Relaxed structures: Ca3AuSn3Ge2

One point defect at a time was put into Ca3AuSn3Ge2: Ge vacancy; Sn vacancy. The perfect cell has 27 atoms. Its lattice was held, and the atoms relaxed.

Ca3AuSn3Ge2 (P31m), relaxed in r2SCAN:
{"group": "P31m", "cell": {"a": 7.587, "c": 4.453}, "sites": [["Au", "1a", 0, 0, 0.0004], ["Ca", "3c", 0, 0.5954, 0.9998], ["Ge", "2b", "1/3", "2/3", 0.4999], ["Sn", "3c", 0, 0.2542, 0.5001]]}

Ca3AuSn3Ge2 (P31m), relaxed in PBEsol:
{"group": "P31m", "cell": {"a": 7.528, "c": 4.407}, "sites": [["Au", "1a", 0, 0, 0.0006], ["Ca", "3c", 0, 0.5946, 0.9998], ["Ge", "2b", "1/3", "2/3", 0.4997], ["Sn", "3c", 0, 0.2537, 0.5002]]}

A neutral Ge vacancy in Ca3AuSn3Ge2 (P31m), 27-atom cell, relaxed in r2SCAN:
{"group": "R3", "cell": {"a": 13.141, "c": 13.36}, "sites": [["Au", "9b", 0.0108, 0.6702, 0.6661], ["Ca", "9b", 0.1938, 0.4709, 0.6649], ["Ca", "9b", 0.1956, 0.4636, 0.3322], ["Ca", "9b", 0.1979, 0.4643, 0.0033], ["Ge", "3a", 0, 0, 0.1733], ["Ge", "3a", 0, 0, 0.8265], ["Ge", "9b", 0.0005, 0.3355, 0.8336], ["Sn", "9b", 0.0753, 0.8281, 0.8311], ["Sn", "9b", 0.0823, 0.8354, 0.1694], ["Sn", "9b", 0.087, 0.5775, 0.1661]]}

A neutral Ge vacancy in Ca3AuSn3Ge2 (P31m), 27-atom cell, relaxed in PBEsol:
{"group": "R3", "cell": {"a": 13.039, "c": 13.222}, "sites": [["Au", "9b", 0.0038, 0.6694, 0.6663], ["Ca", "9b", 0.195, 0.4659, 0.3321], ["Ca", "9b", 0.1961, 0.4698, 0.6659], ["Ca", "9b", 0.1964, 0.4649, 0.0024], ["Ge", "3a", 0, 0, 0.1723], ["Ge", "3a", 0, 0, 0.8283], ["Ge", "9b", 0, 0.3339, 0.1669], ["Sn", "9b", 0.0775, 0.8292, 0.8326], ["Sn", "9b", 0.0837, 0.8353, 0.1679], ["Sn", "9b", 0.0849, 0.8415, 0.499]]}

A neutral Sn vacancy in Ca3AuSn3Ge2 (P31m), 27-atom cell, relaxed in r2SCAN (doubtful: the result may have an error that comes from the set-up or the analysis):
26
Lattice="7.587 0 4.4534 -3.7935 6.5705 4.4534 -3.7935 -6.5705 4.4534" pbc="T T T"
Ca -1.566 -2.668 4.444
Ca 3.141 0 4.364
Ca -1.566 2.668 4.444
Au 0.006 0 4.461
Sn 5.666 0 6.604
Sn -2.813 -4.848 6.717
Ge -0.009 -4.349 6.697
Ge 3.777 -2.21 6.66
Ge -3.895 -2.136 6.675
Sn 0.936 -1.733 6.658
Sn -1.934 0 6.725
Sn 0.936 1.733 6.658
Ge -3.895 2.136 6.675
Ge 3.777 2.21 6.66
Ge -0.009 4.349 6.697
Sn -2.813 4.848 6.717
Au 0.138 0 8.823
Ca 2.25 -3.933 8.896
Ca -1.559 -2.622 8.926
Ca 3.139 0 8.868
Ca -1.559 2.622 8.926
Ca 2.25 3.933 8.896
Au -7.384 0 8.987
Ca -4.372 0 9.056
Sn 0.845 -1.581 11.13
Sn 0.845 1.581 11.13

A neutral Sn vacancy in Ca3AuSn3Ge2 (P31m), 27-atom cell, relaxed in PBEsol (doubtful: the result may have an error that comes from the set-up or the analysis):
26
Lattice="7.528 0 4.4075 -3.764 6.5195 4.4075 -3.764 -6.5195 4.4075" pbc="T T T"
Ca 3.126 0 4.327
Ca -1.555 -2.658 4.402
Au -0.001 0 4.41
Ca -1.555 2.658 4.402
Sn 5.639 0 6.548
Ge 0.008 -4.331 6.627
Ge 3.751 -2.189 6.592
Ge -3.859 -2.12 6.607
Sn 0.933 -1.707 6.586
Sn -1.911 0 6.645
Sn 0.933 1.707 6.586
Ge -3.859 2.12 6.607
Ge 3.751 2.189 6.592
Ge 0.008 4.331 6.627
Sn -2.789 -4.817 6.65
Sn -2.789 4.817 6.65
Au 0.112 0 8.741
Ca 2.232 -3.891 8.809
Ca -1.549 -2.606 8.828
Ca 3.108 0 8.777
Ca -1.549 2.606 8.828
Ca 2.232 3.891 8.809
Au -7.355 0 8.889
Ca -4.346 0 8.95
Sn 0.831 -1.573 11.016
Sn 0.831 1.573 11.016
